Relaxed structures: RuCuAl4

In RuCuAl4, one Cu atom in 4 was replaced by Ni or Zn. All runs used one cell of 24 atoms, in which the atoms and the lattice relaxed.

Ni substituting for Cu in RuCuAl4 (I422), 1 in 4, relaxed in PBEsol:
{"group": "I422", "cell": {"a": 8.365, "c": 10.349}, "sites": [["Al", "16k", 0.0702, 0.2449, 0.8791], ["Al", "16k", 0.0709, 0.2503, 0.3744], ["Cu", "2b", 0, 0, 0.5], ["Cu", "4d", 0, 0.5, 0.25], ["Ni", "2a", 0, 0, 0], ["Ru", "4c", 0, 0.5, 0], ["Ru", "4e", 0, 0, 0.2526]]}

Zn substituting for Cu in RuCuAl4 (I422), 1 in 4, relaxed in PBEsol:
{"group": "I422", "cell": {"a": 8.457, "c": 10.144}, "sites": [["Al", "16k", 0.0791, 0.2496, 0.3755], ["Al", "16k", 0.0829, 0.2558, 0.8706], ["Cu", "2b", 0, 0, 0.5], ["Cu", "4d", 0, 0.5, 0.25], ["Ru", "4c", 0, 0.5, 0], ["Ru", "4e", 0, 0, 0.2465], ["Zn", "2a", 0, 0, 0]]}
